Relaxed structures: Pd4Cu5

In Pd4Cu5, every Pd atom was replaced by Li or Co. Each began in the structure of Pd4Cu5, and the atoms and the lattice relaxed within its symmetry.

Pd4Cu5 (I4/mmm), relaxed in PBEsol (VASP):
{"group": "I4/mmm", "cell": {"a": 7.998, "c": 3.635}, "sites": [["Cu", "2a", 0, 0, 0], ["Cu", "8i", 0, 0.3396, 0], ["Pd", "8h", 0.1661, 0.1661, 0.5]]}

Pd4Cu5 (I4/mmm), relaxed in SG4 (VASP):
{"group": "I4/mmm", "cell": {"a": 7.998, "c": 3.637}, "sites": [["Cu", "2a", 0, 0, 0], ["Cu", "8i", 0, 0.3394, 0], ["Pd", "8h", 0.1661, 0.1661, 0.5]]}

Li4Cu5 (I4/mmm), relaxed in PBEsol (VASP):
{"group": "I4/mmm", "cell": {"a": 7.575, "c": 3.801}, "sites": [["Cu", "2a", 0, 0, 0], ["Cu", "8i", 0, 0.3395, 0], ["Li", "8h", 0.1675, 0.1675, 0.5]]}

Li4Cu5 (I4/mmm), relaxed in SG4 (VASP):
{"group": "I4/mmm", "cell": {"a": 7.585, "c": 3.806}, "sites": [["Cu", "2a", 0, 0, 0], ["Cu", "8i", 0, 0.3394, 0], ["Li", "8h", 0.1675, 0.1675, 0.5]]}

Co4Cu5 (I4/mmm), spin-polarized, relaxed in PBEsol (VASP):
{"group": "I4/mmm", "cell": {"a": 7.429, "c": 3.557}, "sites": [["Co", "8h", 0.1662, 0.1662, 0.5], ["Cu", "2a", 0, 0, 0], ["Cu", "8i", 0, 0.3313, 0]]}

Co4Cu5 (I4/mmm), held on the lattice of Pd4Cu5, spin-polarized, relaxed in PBEsol (VASP):
{"group": "I4/mmm", "cell": {"a": 7.998, "c": 3.635}, "sites": [["Co", "8h", 0.1708, 0.1708, 0.5], ["Cu", "2a", 0, 0, 0], ["Cu", "8i", 0, 0.3292, 0]]}
